Relaxed structures: ScCu2InO4

In ScCu2InO4, one Sc atom in 4 was replaced by Zr or Sn. All runs used one cell of 32 atoms, in which the atoms and the lattice relaxed.

ScCu2InO4 (P-3m1), relaxed in LDA (VASP):
{"group": "P-3m1", "cell": {"a": 3.222, "c": 11.337}, "sites": [["Cu", "2d", "1/3", "2/3", 0.7551], ["In", "1b", 0, 0, 0.5], ["O", "2d", "1/3", "2/3", 0.5956], ["O", "2d", "1/3", "2/3", 0.9131], ["Sc", "1a", 0, 0, 0]]}

Zr substituting for Sc in ScCu2InO4 (P-3m1), 1 in 4, relaxed in LDA (VASP):
{"group": "P-3m1", "cell": {"a": 6.492, "c": 11.372}, "sites": [["Cu", "2d", "1/3", "2/3", 0.7565], ["Cu", "6i", 0.1664, 0.3328, 0.2447], ["In", "1b", 0, 0, 0.5], ["In", "3f", 0, 0.5, 0.5], ["O", "2d", "1/3", "2/3", 0.5977], ["O", "2d", "1/3", "2/3", 0.9156], ["O", "6i", 0.1661, 0.3322, 0.0855], ["O", "6i", 0.1667, 0.3334, 0.4031], ["Sc", "3e", 0, 0.5, 0], ["Zr", "1a", 0, 0, 0]]}

Sn substituting for Sc in ScCu2InO4 (P-3m1), 1 in 4, relaxed in LDA (VASP):
{"group": "P-3m1", "cell": {"a": 6.5, "c": 11.366}, "sites": [["Cu", "2d", "1/3", "2/3", 0.7553], ["Cu", "6i", 0.1764, 0.3528, 0.2467], ["In", "1b", 0, 0, 0.5], ["In", "3f", 0, 0.5, 0.5], ["O", "2d", "1/3", "2/3", 0.596], ["O", "2d", "1/3", "2/3", 0.9137], ["O", "6i", 0.1673, 0.3347, 0.4054], ["O", "6i", 0.1693, 0.3386, 0.088], ["Sc", "3e", 0, 0.5, 0], ["Sn", "1a", 0, 0, 0]]}
